Relaxed structures: AuCu3

In AuCu3, one Cu atom in 24 was replaced by Be or Ca. All runs used one cell of 32 atoms, in which the atoms and the lattice relaxed.

Be substituting for Cu in AuCu3 (Pm-3m), 1 in 24, relaxed in r2SCAN:
{"group": "P4/mmm", "cell": {"a": 7.422, "c": 7.523}, "sites": [["Au", "4j", 0.2431, 0.2431, 0], ["Au", "4k", 0.2515, 0.2515, 0.5], ["Be", "1a", 0, 0, 0], ["Cu", "1b", 0, 0, 0.5], ["Cu", "1c", 0.5, 0.5, 0], ["Cu", "1d", 0.5, 0.5, 0.5], ["Cu", "2e", 0, 0.5, 0.5], ["Cu", "2f", 0, 0.5, 0], ["Cu", "8s", 0, 0.2475, 0.2518], ["Cu", "8t", 0.2505, 0.5, 0.2469]]}

Be substituting for Cu in AuCu3 (Pm-3m), 1 in 24, relaxed in PBEsol:
{"group": "P4/mmm", "cell": {"a": 7.382, "c": 7.479}, "sites": [["Au", "4j", 0.243, 0.243, 0], ["Au", "4k", 0.2515, 0.2515, 0.5], ["Be", "1a", 0, 0, 0], ["Cu", "1b", 0, 0, 0.5], ["Cu", "1c", 0.5, 0.5, 0], ["Cu", "1d", 0.5, 0.5, 0.5], ["Cu", "2e", 0, 0.5, 0.5], ["Cu", "2f", 0, 0.5, 0], ["Cu", "8s", 0, 0.2478, 0.2519], ["Cu", "8t", 0.2505, 0.5, 0.2468]]}

Be substituting for Cu in AuCu3 (Pm-3m), 1 in 24, relaxed in r2SCAN+SOC:
{"group": "P4/mmm", "cell": {"a": 7.412, "c": 7.51}, "sites": [["Au", "4j", 0.2432, 0.2432, 0], ["Au", "4k", 0.2515, 0.2515, 0.5], ["Be", "1a", 0, 0, 0], ["Cu", "1b", 0, 0, 0.5], ["Cu", "1c", 0.5, 0.5, 0], ["Cu", "1d", 0.5, 0.5, 0.5], ["Cu", "2e", 0, 0.5, 0.5], ["Cu", "2f", 0, 0.5, 0], ["Cu", "8s", 0, 0.2475, 0.2517], ["Cu", "8t", 0.2504, 0.5, 0.2469]]}

Be substituting for Cu in AuCu3 (Pm-3m), 1 in 24, relaxed in HISS:
{"group": "P4/mmm", "cell": {"a": 7.488, "c": 7.588}, "sites": [["Au", "4j", 0.2414, 0.2414, 0], ["Au", "4k", 0.252, 0.252, 0.5], ["Be", "1a", 0, 0, 0], ["Cu", "1b", 0, 0, 0.5], ["Cu", "1c", 0.5, 0.5, 0], ["Cu", "1d", 0.5, 0.5, 0.5], ["Cu", "2e", 0, 0.5, 0.5], ["Cu", "2f", 0, 0.5, 0], ["Cu", "8s", 0, 0.2472, 0.2528], ["Cu", "8t", 0.25, 0.5, 0.2462]]}

Be substituting for Cu in AuCu3 (Pm-3m), 1 in 24, relaxed in HSE06:
{"group": "P4/mmm", "cell": {"a": 7.496, "c": 7.593}, "sites": [["Au", "4j", 0.2415, 0.2415, 0], ["Au", "4k", 0.2519, 0.2519, 0.5], ["Be", "1a", 0, 0, 0], ["Cu", "1b", 0, 0, 0.5], ["Cu", "1c", 0.5, 0.5, 0], ["Cu", "1d", 0.5, 0.5, 0.5], ["Cu", "2e", 0, 0.5, 0.5], ["Cu", "2f", 0, 0.5, 0], ["Cu", "8s", 0, 0.2472, 0.2525], ["Cu", "8t", 0.2501, 0.5, 0.2462]]}

Ca substituting for Cu in AuCu3 (Pm-3m), 1 in 24, relaxed in r2SCAN:
{"group": "P4/mmm", "cell": {"a": 7.621, "c": 7.44}, "sites": [["Au", "4j", 0.2582, 0.2582, 0], ["Au", "4k", 0.2482, 0.2482, 0.5], ["Ca", "1a", 0, 0, 0], ["Cu", "1b", 0, 0, 0.5], ["Cu", "1c", 0.5, 0.5, 0], ["Cu", "1d", 0.5, 0.5, 0.5], ["Cu", "2e", 0, 0.5, 0.5], ["Cu", "2f", 0, 0.5, 0], ["Cu", "8s", 0, 0.2739, 0.2552], ["Cu", "8t", 0.2561, 0.5, 0.2545]]}

Ca substituting for Cu in AuCu3 (Pm-3m), 1 in 24, relaxed in PBEsol:
{"group": "P4/mmm", "cell": {"a": 7.57, "c": 7.396}, "sites": [["Au", "4j", 0.258, 0.258, 0], ["Au", "4k", 0.2488, 0.2488, 0.5], ["Ca", "1a", 0, 0, 0], ["Cu", "1b", 0, 0, 0.5], ["Cu", "1c", 0.5, 0.5, 0], ["Cu", "1d", 0.5, 0.5, 0.5], ["Cu", "2e", 0, 0.5, 0.5], ["Cu", "2f", 0, 0.5, 0], ["Cu", "8s", 0, 0.2708, 0.2551], ["Cu", "8t", 0.2552, 0.5, 0.254]]}

Ca substituting for Cu in AuCu3 (Pm-3m), 1 in 24, relaxed in r2SCAN+SOC:
{"group": "P4/mmm", "cell": {"a": 7.608, "c": 7.429}, "sites": [["Au", "4j", 0.2584, 0.2584, 0], ["Au", "4k", 0.2485, 0.2485, 0.5], ["Ca", "1a", 0, 0, 0], ["Cu", "1b", 0, 0, 0.5], ["Cu", "1c", 0.5, 0.5, 0], ["Cu", "1d", 0.5, 0.5, 0.5], ["Cu", "2e", 0, 0.5, 0.5], ["Cu", "2f", 0, 0.5, 0], ["Cu", "8s", 0, 0.2725, 0.2553], ["Cu", "8t", 0.2557, 0.5, 0.2543]]}

Ca substituting for Cu in AuCu3 (Pm-3m), 1 in 24, relaxed in HISS:
{"group": "P4/mmm", "cell": {"a": 7.688, "c": 7.523}, "sites": [["Au", "4j", 0.2589, 0.2589, 0], ["Au", "4k", 0.2489, 0.2489, 0.5], ["Ca", "1a", 0, 0, 0], ["Cu", "1b", 0, 0, 0.5], ["Cu", "1c", 0.5, 0.5, 0], ["Cu", "1d", 0.5, 0.5, 0.5], ["Cu", "2e", 0, 0.5, 0.5], ["Cu", "2f", 0, 0.5, 0], ["Cu", "8s", 0, 0.2715, 0.2557], ["Cu", "8t", 0.2559, 0.5, 0.2545]]}

Ca substituting for Cu in AuCu3 (Pm-3m), 1 in 24, relaxed in HSE06:
{"group": "P4/mmm", "cell": {"a": 7.695, "c": 7.528}, "sites": [["Au", "4j", 0.2587, 0.2587, 0], ["Au", "4k", 0.2489, 0.2489, 0.5], ["Ca", "1a", 0, 0, 0], ["Cu", "1b", 0, 0, 0.5], ["Cu", "1c", 0.5, 0.5, 0], ["Cu", "1d", 0.5, 0.5, 0.5], ["Cu", "2e", 0, 0.5, 0.5], ["Cu", "2f", 0, 0.5, 0], ["Cu", "8s", 0, 0.2715, 0.2558], ["Cu", "8t", 0.2558, 0.5, 0.2544]]}
